Relaxed structures: YbNi2

One point defect at a time was put into YbNi2: Yb vacancy; H interstitial; C interstitial. The perfect cell has 24 atoms. Its lattice was held, and the atoms relaxed.

YbNi2 (Fd-3m), relaxed in LDA (VASP):
{"group": "Fd-3m", "origin": 2, "cell": {"a": 6.787}, "sites": [["Ni", "16c", 0, 0, 0], ["Yb", "8b", 0.125, 0.125, 0.625]]}

YbNi2 (Fd-3m), relaxed in r2SCAN (our DFT code):
{"group": "Fd-3m", "origin": 2, "cell": {"a": 7.046}, "sites": [["Ni", "16c", 0, 0, 0], ["Yb", "8b", 0.125, 0.125, 0.625]]}

YbNi2 (Fd-3m), relaxed in SCAN+rVV10 (VASP):
{"group": "Fd-3m", "origin": 2, "cell": {"a": 6.857}, "sites": [["Ni", "16c", 0, 0, 0], ["Yb", "8b", 0.125, 0.125, 0.625]]}

A neutral Yb vacancy in YbNi2 (Fd-3m), 24-atom cell, spin-polarized, relaxed in PBEsol (our DFT code) (doubtful):
{"group": "P-43m", "cell": {"a": 7.001}, "sites": [["Ni", "4e", 0.1226, 0.1226, 0.8774], ["Ni", "12i", 0.1164, 0.3686, 0.6314], ["Yb", "3d", 0, 0, 0.5], ["Yb", "4e", 0.2831, 0.2831, 0.2831]]}

A neutral Yb vacancy in YbNi2 (Fd-3m), 24-atom cell, spin-polarized, relaxed in LDA (VASP) (doubtful):
{"group": "P-43m", "cell": {"a": 6.787}, "sites": [["Ni", "4e", 0.1233, 0.1233, 0.8767], ["Ni", "12i", 0.1206, 0.3715, 0.6285], ["Yb", "3d", 0, 0, 0.5], ["Yb", "4e", 0.2769, 0.2769, 0.2769]]}

A neutral Yb vacancy in YbNi2 (Fd-3m), 24-atom cell, spin-polarized, relaxed in SCAN+rVV10 (VASP):
{"group": "P-43m", "cell": {"a": 6.857}, "sites": [["Ni", "4e", 0.1232, 0.1232, 0.8768], ["Ni", "12i", 0.1193, 0.3708, 0.6292], ["Yb", "3d", 0, 0, 0.5], ["Yb", "4e", 0.279, 0.279, 0.279]]}

A neutral Yb vacancy in YbNi2 (Fd-3m), 24-atom cell, spin-polarized, relaxed in r2SCAN (VASP) (doubtful):
{"group": "P-43m", "cell": {"a": 6.939}, "sites": [["Ni", "4e", 0.1229, 0.1229, 0.8771], ["Ni", "12i", 0.1184, 0.37, 0.63], ["Yb", "3d", 0, 0, 0.5], ["Yb", "4e", 0.2821, 0.2821, 0.2821]]}
